Relaxed structures: Sr2FeAsO6

In Sr2FeAsO6, the spins of the Fe atoms were started parallel, alternating in sign from one plane of Fe to the next, or absent. Indices refer to the conventional cell of the ordered crystal (I4/m). On the cubic axes of the simpler crystal in which O and As aren't told apart, (001) is of the type {100}, (110) is of the type {100} and (101) is of the type {111}. The atoms, the lattice and the sizes of the moments relaxed in each state.

Sr2FeAsO6 (I4/m), spins ferromagnetic, relaxed in LDA (GPAW):
{"group": "I4/m", "cell": {"a": 5.381, "c": 7.656}, "sites": [["As", "2b", 0, 0, 0.5], ["Fe", "2a", 0, 0, 0], ["O", "4e", 0, 0, 0.2592], ["O", "8h", 0.2222, 0.74, 0.5], ["Sr", "4d", 0, 0.5, 0.25]]}

Sr2FeAsO6 (I4/m), spins alternating (001) planes, relaxed in PBEsol (VASP):
{"group": "I4/m", "cell": {"a": 5.446, "c": 7.68}, "sites": [["As", "2b", 0, 0, 0.5], ["Fe", "2a", 0, 0, 0], ["O", "4e", 0, 0, 0.258], ["O", "8h", 0.2302, 0.2523, 0.5], ["Sr", "4d", 0, 0.5, 0.25]]}

Sr2FeAsO6 (started in I4/m), spins alternating (110) planes, relaxed in PBEsol (VASP):
{"group": "C2/m", "cell": {"a": 7.664, "b": 7.722, "c": 5.431, "beta": 134.87}, "sites": [["As", "2b", 0, 0.5, 0], ["Fe", "2a", 0, 0, 0], ["O", "4g", 0, 0.259, 0], ["O", "4i", 0.2282, 0.5, 0.4826], ["O", "4i", 0.245, 0, 0.9742], ["Sr", "4h", 0, 0.25, 0.5]]}

Sr2FeAsO6 (started in I4/m), spins alternating (101) planes, relaxed in PBEsol (VASP):
{"group": "P-1", "cell": {"a": 5.436, "b": 5.436, "c": 5.444, "alpha": 60.07, "beta": 60.05, "gamma": 89.99}, "sites": [["As", "1e", 0.5, 0.5, 0], ["Fe", "1a", 0, 0, 0], ["O", "2i", 0.2456, 0.2753, 0.9969], ["O", "2i", 0.2554, 0.2577, 0.482], ["O", "2i", 0.2745, 0.7573, 0.996], ["Sr", "2i", 0.2498, 0.7501, 0.5002]]}

Sr2FeAsO6 (I4/m), no spin, relaxed in PBEsol (VASP):
{"group": "I4/m", "cell": {"a": 5.344, "c": 7.683}, "sites": [["As", "2b", 0, 0, 0.5], ["Fe", "2a", 0, 0, 0], ["O", "4e", 0, 0, 0.2536], ["O", "8h", 0.2143, 0.7238, 0.5], ["Sr", "4d", 0, 0.5, 0.25]]}

Sr2FeAsO6 (I4/m), no spin, relaxed in LDA (GPAW):
{"group": "I4/m", "cell": {"a": 5.288, "c": 7.609}, "sites": [["As", "2b", 0, 0, 0.5], ["Fe", "2a", 0, 0, 0], ["O", "4e", 0, 0, 0.253], ["O", "8h", 0.2152, 0.7229, 0.5], ["Sr", "4d", 0, 0.5, 0.25]]}
